Li4AuF5 (R-3m)

This crystal was built from Li4AgF5 (R-3m; itself made from LiF by substitution) by replacing Ag by Au.

VASP relaxed the cell in PBE, with PBE PAW potentials (Li_sv, F, Au), a 520 eV cutoff, Gaussian smearing of 0.02 eV. A copy was also relaxed with the machine-learned potential PET-MAD-S 1.6.

Computing times, on virtual CPUs of a shared server
Method | k-points | One run
PBE (VASP) | 11×11×11 | 2.4 min on 2 CPUs
PET-MAD-S 1.6 | n/a | 1.3 s on 1 CPU
One run is the wall time to compute the 10-atom cell from scratch, at fixed geometry with those k-points, plus any analysis of its bands, orbitals and charges, which differs between methods.

A machine-learned potential finds that this structure, once disturbed, distorts and gains at least 68 meV per atom.

data_Li4AuF5
_symmetry_space_group_name_H-M 'R-3m'
_symmetry_Int_Tables_number 166
_cell_length_a 2.889
_cell_length_b 2.889
_cell_length_c 39.875
_cell_angle_alpha 90
_cell_angle_beta 90
_cell_angle_gamma 120
loop_
_atom_site_label
_atom_site_fract_x
_atom_site_fract_y
_atom_site_fract_z
Li1 0 0 0.196
Li2 0 0 0.4118
F1 0 0 0.108
F2 0 0 0.2826
F3 0 0 0.5
Au1 0 0 0

Li has 6 F at 2.00 to 2.04 Å.

Property | PBE | PET-MAD-S 1.6
Band gap (eV) | 0.46 | n/a
Formation energy (eV/atom) | −2.431 | −2.643
Volume per atom (Å³) | 9.60 | 9.27
Harmonic-mean electron mass (m_e) | 2.145 | n/a
Harmonic-mean hole mass (m_e) | 0.89 | n/a

In PBE the gap is indirect; the valence edge is mainly Au d; the conduction edge is mainly F p, Au d and Au s.

At 0 K, PET-MAD-S 1.6 finds it unstable against strain.